Relaxed structures: Zr2TiPdSi4

Biaxial strain was applied to Zr2TiPdSi4 in the (010) plane. Positive strain is tensile. Indices refer to the conventional cell of the ordered crystal (Pm). The atoms and the rest of the lattice relaxed, so that the only stress is the imposed one.

Zr2TiPdSi4 (Pm), -2.4% biaxial strain in the (010) plane, relaxed in r2SCAN (VASP):
{"group": "Pm", "cell": {"a": 4.916, "b": 3.775, "c": 7.037, "beta": 90.31}, "sites": [["Pd", "1a", 0.877, 0, 0.8737], ["Si", "1a", 0.1403, 0, 0.451], ["Si", "1a", 0.3642, 0, 0.9514], ["Si", "1b", 0.6469, 0.5, 0.0339], ["Si", "1b", 0.856, 0.5, 0.5318], ["Ti", "1a", 0.6159, 0, 0.2991], ["Zr", "1b", 0.1341, 0.5, 0.1825], ["Zr", "1b", 0.3655, 0.5, 0.6766]]}

Zr2TiPdSi4 (Pm), -2.4% biaxial strain in the (010) plane, relaxed in PBEsol (GPAW):
{"group": "Pm", "cell": {"a": 4.947, "b": 3.799, "c": 6.672, "beta": 90.34}, "sites": [["Pd", "1a", 0.8773, 0, 0.1621], ["Si", "1a", 0.1336, 0, 0.5466], ["Si", "1a", 0.3678, 0, 0.0477], ["Si", "1b", 0.6531, 0.5, 0.9617], ["Si", "1b", 0.8546, 0.5, 0.4534], ["Ti", "1a", 0.6135, 0, 0.6848], ["Zr", "1b", 0.1366, 0.5, 0.8199], ["Zr", "1b", 0.3635, 0.5, 0.3237]]}

Zr2TiPdSi4 (Pm), -1.2% biaxial strain in the (010) plane, relaxed in r2SCAN (VASP):
{"group": "Pm", "cell": {"a": 4.976, "b": 3.739, "c": 7.123, "beta": 90.31}, "sites": [["Pd", "1a", 0.8763, 0, 0.8814], ["Si", "1a", 0.1424, 0, 0.4493], ["Si", "1a", 0.3622, 0, 0.9495], ["Si", "1b", 0.6442, 0.5, 0.0357], ["Si", "1b", 0.858, 0.5, 0.5306], ["Ti", "1a", 0.6159, 0, 0.2982], ["Zr", "1b", 0.133, 0.5, 0.1808], ["Zr", "1b", 0.368, 0.5, 0.6745]]}

Zr2TiPdSi4 (Pm), -1.2% biaxial strain in the (010) plane, relaxed in PBEsol (GPAW):
{"group": "Pm", "cell": {"a": 5.008, "b": 3.757, "c": 6.754, "beta": 90.34}, "sites": [["Pd", "1a", 0.8774, 0, 0.1588], ["Si", "1a", 0.1346, 0, 0.5478], ["Si", "1a", 0.3666, 0, 0.0489], ["Si", "1b", 0.6524, 0.5, 0.9608], ["Si", "1b", 0.856, 0.5, 0.4524], ["Ti", "1a", 0.6121, 0, 0.6854], ["Zr", "1b", 0.1355, 0.5, 0.8209], ["Zr", "1b", 0.3653, 0.5, 0.3251]]}

Zr2TiPdSi4 (Pm), +1.2% biaxial strain in the (010) plane, relaxed in r2SCAN (VASP):
{"group": "Pm", "cell": {"a": 5.097, "b": 3.669, "c": 7.296, "beta": 90.31}, "sites": [["Pd", "1a", 0.8751, 0, 0.8971], ["Si", "1a", 0.146, 0, 0.4468], ["Si", "1a", 0.3582, 0, 0.9454], ["Si", "1b", 0.6381, 0.5, 0.0389], ["Si", "1b", 0.8609, 0.5, 0.5268], ["Ti", "1a", 0.6162, 0, 0.2979], ["Zr", "1b", 0.1313, 0.5, 0.1779], ["Zr", "1b", 0.3742, 0.5, 0.6691]]}

Zr2TiPdSi4 (Pm), +1.2% biaxial strain in the (010) plane, relaxed in PBEsol (GPAW):
{"group": "Pm", "cell": {"a": 5.129, "b": 3.674, "c": 6.918, "beta": 90.34}, "sites": [["Pd", "1a", 0.8762, 0, 0.1478], ["Si", "1a", 0.1374, 0, 0.55], ["Si", "1a", 0.3627, 0, 0.0519], ["Si", "1b", 0.6503, 0.5, 0.9591], ["Si", "1b", 0.859, 0.5, 0.4513], ["Ti", "1a", 0.6106, 0, 0.6873], ["Zr", "1b", 0.1338, 0.5, 0.8236], ["Zr", "1b", 0.3701, 0.5, 0.3291]]}

Zr2TiPdSi4 (Pm), +2.4% biaxial strain in the (010) plane, relaxed in r2SCAN (VASP):
{"group": "Pm", "cell": {"a": 5.157, "b": 3.635, "c": 7.383, "beta": 90.31}, "sites": [["Pd", "1a", 0.875, 0, 0.9037], ["Si", "1a", 0.147, 0, 0.4457], ["Si", "1a", 0.3565, 0, 0.9434], ["Si", "1b", 0.6355, 0.5, 0.0402], ["Si", "1b", 0.8619, 0.5, 0.5256], ["Ti", "1a", 0.6164, 0, 0.2985], ["Zr", "1b", 0.131, 0.5, 0.1767], ["Zr", "1b", 0.3768, 0.5, 0.6663]]}

Zr2TiPdSi4 (Pm), +2.4% biaxial strain in the (010) plane, relaxed in PBEsol (GPAW):
{"group": "Pm", "cell": {"a": 5.19, "b": 3.637, "c": 7.0, "beta": 90.34}, "sites": [["Pd", "1a", 0.874, 0, 0.1389], ["Si", "1a", 0.1394, 0, 0.5514], ["Si", "1a", 0.36, 0, 0.0541], ["Si", "1b", 0.648, 0.5, 0.9581], ["Si", "1b", 0.8609, 0.5, 0.4517], ["Ti", "1a", 0.6109, 0, 0.6885], ["Zr", "1b", 0.1335, 0.5, 0.8255], ["Zr", "1b", 0.3733, 0.5, 0.3319]]}

Zr2TiPdSi4 (Pm), +2.4% biaxial strain in the (010) plane, other dimensions held, relaxed in r2SCAN (VASP):
{"group": "Pm", "cell": {"a": 5.157, "b": 3.704, "c": 7.383, "beta": 90.31}, "sites": [["Pd", "1a", 0.8742, 0, 0.9079], ["Si", "1a", 0.1476, 0, 0.4454], ["Si", "1a", 0.3576, 0, 0.944], ["Si", "1b", 0.6355, 0.5, 0.0394], ["Si", "1b", 0.8617, 0.5, 0.5229], ["Ti", "1a", 0.6166, 0, 0.2965], ["Zr", "1b", 0.1315, 0.5, 0.177], ["Zr", "1b", 0.3752, 0.5, 0.6669]]}

Zr2TiPdSi4 (Pm), +2.4% biaxial strain in the (010) plane, other dimensions held, relaxed in PBEsol (GPAW):
{"group": "Pm", "cell": {"a": 5.19, "b": 3.715, "c": 7.0, "beta": 90.34}, "sites": [["Pd", "1a", 0.8728, 0, 0.1285], ["Si", "1a", 0.1404, 0, 0.5521], ["Si", "1a", 0.3601, 0, 0.0544], ["Si", "1b", 0.6469, 0.5, 0.9594], ["Si", "1b", 0.8612, 0.5, 0.4552], ["Ti", "1a", 0.6124, 0, 0.6927], ["Zr", "1b", 0.1346, 0.5, 0.8257], ["Zr", "1b", 0.3716, 0.5, 0.3321]]}
